Na6CrO5 (Cmcm)

The starting structure is that of Na6PbO5 (Cmcm), with Pb replaced by Cr.

Method
VASP relaxed the atoms and the lattice in PBE+U, with PBE PAW potentials (O, Na_pv, Cr_pv), a 520 eV cutoff, Gaussian smearing of 0.05 eV, U = 3.7 eV on Cr d and 5×5×2 k-points along the computed cell's own vectors. r2SCAN was run once at that geometry, with no U, from the same starting spins. Its potential for Cr has the 3p shell in the core. The spins are collinear and spin–orbit coupling is left out, so no moment has an orbital part. An atom's moment is the part within a sphere round it, so the atoms' moments needn't add up to the cell's. In a test, such moments on V to Ni lay typically 0.2 to 0.4 μB from measured ordered moments. In a test, a search of spin orders like the one below ended with antiparallel spins for three in four known antiferromagnets, and with parallel ones for seven in eight ferromagnets.

Computing times, on virtual CPUs of a shared server
Method | k-points | Work | Runs | Total CPU time
PBE+U (VASP) | 5×5×2 | 1 cell of 24 atoms, relaxed | 3 | 74 min
r2SCAN (VASP) | 5×5×2 | 1 cell of 24 atoms, fixed geometry | 1 | 74 min
A total includes any relaxation, mostly from another method's geometry, and further runs for band edges, spin states, other properties or references, whose cells and meshes can differ.

The PBE+U formation energy is against the pure elements, each relaxed by the same method but with no U on Cr. It includes the fitted corrections of Wang et al. (2021) that the Materials Project uses: −0.687 eV for each O and −1.999 eV for each Cr. In a test on known compounds, such values lay typically 0.05 eV per atom from measured enthalpies, and over 0.18 in one case of ten. It doesn't show whether the crystal is stable against other compounds.

Results
Net spin moment of the 24-atom cell: PBE+U gives 4.00 μB, r2SCAN gives 4.00 μB
Formation energy: PBE+U gives −1.683 eV/atom
Volume: PBE+U gives 12.83 Å³ per atom

In PBE+U the state given has parallel spins, and a gap at the computed k-points. Its spins started with sizes of 4 μB on Cr. The crystal was first relaxed from a start with parallel spins, and one other pattern of signs was then tried at that geometry. The first state is the one given. The other had antiparallel spins that cancel, and lay within 1 meV per atom of Cr of it, above or below. So small a difference leaves the true order open. The relaxation kept the symmetry of the atoms and their starting spins. Any distortions of under 0.02 Å were then averaged out.

Structure
The crystal is orthorhombic (Cmcm). Its 24-atom cell in extended XYZ format, in Å:
24
Lattice="5.1781 -2.8053 0 5.1781 2.8053 0 0 0 10.6013" pbc="T T T"
O 5.178 -0.613 7.951
O 6.525 -1.705 1.293
O 3.831 -1.705 4.008
O 6.525 -1.705 4.008
O 3.831 1.705 6.593
O 3.831 1.705 9.309
O 3.831 -1.705 1.293
O 6.525 1.705 9.309
O 5.178 0.613 2.65
O 6.525 1.705 6.593
Na 5.178 -1.783 9.934
Na 5.178 -1.783 5.968
Na 5.178 1.783 4.633
Na 8.176 -0.692 2.65
Na 2.923 0 0
Na 2.181 -0.692 2.65
Na 7.433 0 5.301
Na 5.178 1.783 0.668
Na 8.176 0.692 7.951
Na 7.433 0 0
Na 2.923 0 5.301
Na 2.181 0.692 7.951
Cr 5.178 -1.206 2.65
Cr 5.178 1.206 7.951

Spin moments in μB, in the same order of atoms:
PBE+U: −0.05 −0.03 −0.03 −0.03 −0.03 −0.03 −0.03 −0.03 −0.05 −0.03 0.00 0.00 0.00 0.00 0.00 0.00 0.00 0.00 0.00 0.00 0.00 0.00 2.10 2.10
r2SCAN: −0.06 −0.04 −0.04 −0.04 −0.04 −0.04 −0.04 −0.04 −0.06 −0.04 0.00 0.00 0.00 0.00 0.00 0.00 0.00 0.00 0.00 0.00 0.00 0.00 2.11 2.11